Relaxed structures: CoAgAl6

In CoAgAl6, every Ag atom was replaced by Rh, Pt or Au. Each began in the structure of CoAgAl6, and the atoms and the lattice relaxed within its symmetry.

CoAgAl6 (P-6m2), unstable to distortion according to a learned potential, relaxed in PBE (VASP):
{"group": "P-6m2", "cell": {"a": 4.323, "c": 7.942}, "sites": [["Ag", "1a", 0, 0, 0], ["Al", "1e", "2/3", "1/3", 0], ["Al", "1f", "2/3", "1/3", 0.5], ["Al", "2g", 0, 0, 0.3385], ["Al", "2h", "1/3", "2/3", 0.1917], ["Co", "1d", "1/3", "2/3", 0.5]]}
